Relaxed structures: CoSn

In CoSn, every Sn atom was replaced by Si, In or Pb. Each began in the structure of CoSn, and the atoms and the lattice relaxed within its symmetry.

CoSn (C2/m), relaxed in r2SCAN+rVV10:
{"group": "C2/m", "cell": {"a": 12.352, "b": 4.058, "c": 5.164, "beta": 100.77}, "sites": [["Co", "2a", 0, 0, 0], ["Co", "2c", 0, 0, 0.5], ["Co", "4i", 0.198, 0, 0.3316], ["Sn", "4i", 0.0731, 0.5, 0.2886], ["Sn", "4i", 0.1816, 0, 0.8193]]}

CoIn (C2/m), spin-polarized, relaxed in r2SCAN:
{"group": "C2/m", "cell": {"a": 12.961, "b": 4.247, "c": 5.148, "beta": 105.17}, "sites": [["Co", "2a", 0, 0, 0], ["Co", "2c", 0, 0, 0.5], ["Co", "4i", 0.2125, 0, 0.3873], ["In", "4i", 0.0767, 0.5, 0.3032], ["In", "4i", 0.1796, 0, 0.8545]]}

CoIn (C2/m), spin-polarized, relaxed in PBEsol:
{"group": "C2/m", "cell": {"a": 12.331, "b": 4.216, "c": 5.12, "beta": 103.98}, "sites": [["Co", "2a", 0, 0, 0], ["Co", "2c", 0, 0, 0.5], ["Co", "4i", 0.2064, 0, 0.3668], ["In", "4i", 0.077, 0.5, 0.3005], ["In", "4i", 0.1838, 0, 0.8449]]}

CoPb (C2/m), relaxed in r2SCAN:
{"group": "C2/m", "cell": {"a": 12.981, "b": 4.195, "c": 5.315, "beta": 99.38}, "sites": [["Co", "2a", 0, 0, 0], ["Co", "2c", 0, 0, 0.5], ["Co", "4i", 0.1904, 0, 0.3268], ["Pb", "4i", 0.0712, 0.5, 0.2823], ["Pb", "4i", 0.1797, 0, 0.8124]]}

CoPb (C2/m), relaxed in PBEsol:
{"group": "C2/m", "cell": {"a": 12.87, "b": 4.177, "c": 5.283, "beta": 99.9}, "sites": [["Co", "2a", 0, 0, 0], ["Co", "2c", 0, 0, 0.5], ["Co", "4i", 0.1929, 0, 0.3303], ["Pb", "4i", 0.0725, 0.5, 0.2847], ["Pb", "4i", 0.1793, 0, 0.8152]]}

CoPb (C2/m), relaxed in r2SCAN+rVV10:
{"group": "C2/m", "cell": {"a": 12.9, "b": 4.173, "c": 5.294, "beta": 99.56}, "sites": [["Co", "2a", 0, 0, 0], ["Co", "2c", 0, 0, 0.5], ["Co", "4i", 0.1917, 0, 0.3283], ["Pb", "4i", 0.0716, 0.5, 0.2832], ["Pb", "4i", 0.1796, 0, 0.8135]]}

CoPb (C2/m), held on the lattice of CoSn, relaxed in r2SCAN:
{"group": "C2/m", "cell": {"a": 12.424, "b": 4.07, "c": 5.18, "beta": 100.54}, "sites": [["Co", "2a", 0, 0, 0], ["Co", "2c", 0, 0, 0.5], ["Co", "4i", 0.1983, 0, 0.3347], ["Pb", "4i", 0.0738, 0.5, 0.2873], ["Pb", "4i", 0.1799, 0, 0.819]]}

CoPb (C2/m), held on the lattice of CoSn, relaxed in PBEsol:
{"group": "C2/m", "cell": {"a": 12.345, "b": 4.055, "c": 5.161, "beta": 100.78}, "sites": [["Co", "2a", 0, 0, 0], ["Co", "2c", 0, 0, 0.5], ["Co", "4i", 0.2006, 0, 0.3367], ["Pb", "4i", 0.0744, 0.5, 0.2884], ["Pb", "4i", 0.1796, 0, 0.8205]]}
